Relaxed structures: SnHf2SiO8

One point defect at a time was put into SnHf2SiO8: O vacancy (site 4 of 4); Hf vacancy (site 1 of 2); Hf vacancy (site 2 of 2). The perfect cell has 24 atoms. Its lattice was held, and the atoms relaxed.

A neutral O vacancy (site 4 of 4) in SnHf2SiO8 (Imm2), 24-atom cell, relaxed in PBEsol (VASP):
23
Lattice="6.1696 0 0 0 -6.5418 0 0 0 -6.6408" pbc="T T T"
O 0.191 -4.502 -6.63
Si 1.524 -3.271 -6.638
O 0.191 -2.039 -6.63
Sn 2.637 0 -5.961
O 4.643 0 -5.239
O 1.582 -3.271 -4.747
O 4.634 -3.271 -4.666
O 3.309 -5.334 -3.384
O 6.111 -5.349 -3.448
Sn 0.021 -3.271 -3.378
O 3.309 -1.208 -3.384
O 6.111 -1.192 -3.448
Si 4.69 0 -3.386
Hf 3.102 -3.271 -3.322
Hf 1.619 0 -3.121
O 4.672 -3.271 -2.028
O 1.554 -3.271 -1.937
O 4.731 0 -1.622
O 1.551 0 -1.214
Hf 5.958 0 -0.169
O 2.89 -4.473 -0.001
Hf 4.581 -3.271 -0.019
O 2.89 -2.069 -0.001

A neutral Hf vacancy (site 1 of 2) in SnHf2SiO8 (Imm2), 24-atom cell, spin-polarized, relaxed in PBEsol (VASP):
23
Lattice="6.1696 0 0 0 -6.5418 0 0 0 -6.6408" pbc="T T T"
O 1.594 0 -5.275
O 4.448 0 -5.087
O 1.592 -3.271 -4.699
O 4.65 -3.271 -4.64
O 3.215 -5.336 -3.32
O 5.904 -5.338 -3.32
Sn 0.015 -3.271 -3.32
Hf 3.107 -3.271 -3.32
O 3.215 -1.206 -3.32
O 5.904 -1.204 -3.32
Hf 1.389 0 -3.32
Si 4.529 0 -3.32
O 4.65 -3.271 -2.001
O 1.592 -3.271 -1.941
O 4.448 0 -1.554
O 1.594 0 -1.366
O 2.989 -4.455 0
O 0.314 -4.353 0
Si 1.673 -3.271 0
Hf 4.709 -3.271 0
O 0.314 -2.188 0
O 2.989 -2.087 0
Sn 3.039 0 0

A neutral Hf vacancy (site 2 of 2) in SnHf2SiO8 (Imm2), 24-atom cell, spin-polarized, relaxed in PBEsol (VASP):
23
Lattice="6.1696 0 0 0 -6.5418 0 0 0 -6.6408" pbc="T T T"
O 1.517 0 -5.277
O 4.605 0 -5.269
O 1.546 -3.271 -4.736
O 4.647 -3.271 -4.649
O 3.46 -5.271 -3.32
O 5.841 -5.33 -3.32
Sn 0.02 -3.271 -3.32
Hf 3.054 -3.271 -3.32
O 3.46 -1.271 -3.32
O 5.841 -1.212 -3.32
Si 4.598 0 -3.32
O 4.647 -3.271 -1.992
O 1.546 -3.271 -1.905
O 1.517 0 -1.364
O 4.605 0 -1.372
O 0.207 -4.472 0
O 2.895 -4.45 0
Si 1.527 -3.271 0
Hf 4.631 -3.271 0
O 0.207 -2.07 0
O 2.895 -2.092 0
Hf 0.011 0 0
Sn 3.032 0 0
